Computed properties of CuAs2Se (P3m1)

The starting structure is a calculated one from the Alexandria database (agm003888342).

Our DFT code relaxed the cell in r2SCAN+D3(BJ), with our DFT code's soft PAW datasets, plane waves to 500 eV, Gaussian smearing of 0.1 eV. That geometry also served for the hybrid HSE06+D3(BJ) (our DFT code). A copy was also relaxed with rVV10 (Quantum ESPRESSO) and LDA (VASP).

Computing times, on virtual CPUs of a shared AMD EPYC server
Method | k-points | One run
r2SCAN+D3(BJ) (our DFT code) | 11×11×5 | 48 s on 1 CPU
r2SCAN+D3(BJ) (GPAW) | 11×11×5 | not given
rVV10 (Quantum ESPRESSO) | 11×11×5 | not given
LDA (VASP) | 11×11×5 | not given
r2SCAN (VASP) | 11×11×5 | not given
OFR2 (VASP) | 11×11×5 | not given
MGGAC (VASP) | 11×11×5 | not given
HSE06+D3(BJ) (our DFT code) | 10×10×5 | 61 s on 4 CPUs
One run is the wall time to compute the 4-atom cell from scratch, at fixed geometry with those k-points, plus any analysis of its bands, orbitals and charges, which differs between methods.

The Fermi velocity is from interpolated bands, which at times puts it 10 to 20% too low. HSE06+D3(BJ) tends to make a metal's bands too wide and its moments too large, so a GGA is often nearer to measurement. The density of states is a broadened average over interpolated bands, and can be 20% or more from the value at the Fermi level itself.

{"space_group": "P3m1 (No. 156)", "abc_angstrom": [3.724, 3.724, 6.928], "angles": [90, 90, 120], "sites": [["Cu", "1a", 0, 0, 0.998], ["As", "1a", 0, 0, 0.6567], ["As", "1b", 0.3333, 0.6667, 0.4698], ["Se", "1c", 0.6667, 0.3333, 0.1225]]}

At 0 K, LDA finds no imaginary vibration at the zone centre.

Property | Method and value
Formation energy (eV/atom) | r2SCAN+D3(BJ) gives −0.058, rVV10 gives −0.041, LDA gives −0.034
Volume per atom (Å³) | r2SCAN+D3(BJ) gives 20.80, rVV10 gives 22.50, LDA gives 19.94
Density of states at E_F (states/eV per atom) | r2SCAN+D3(BJ) gives 0.39, HSE06+D3(BJ) gives 0.32, rVV10 gives 0.47, LDA gives 0.41
Highest phonon at Γ (cm⁻¹) | LDA gives 288
Mean Fermi velocity (10⁵ m/s) | r2SCAN+D3(BJ) gives 5.6, HSE06+D3(BJ) gives 6.7, rVV10 gives 4.8, LDA gives 5.5

It has no band gap in r2SCAN+D3(BJ), and the states at the Fermi level are mainly Se p and Cu d. It has none in HSE06+D3(BJ) either.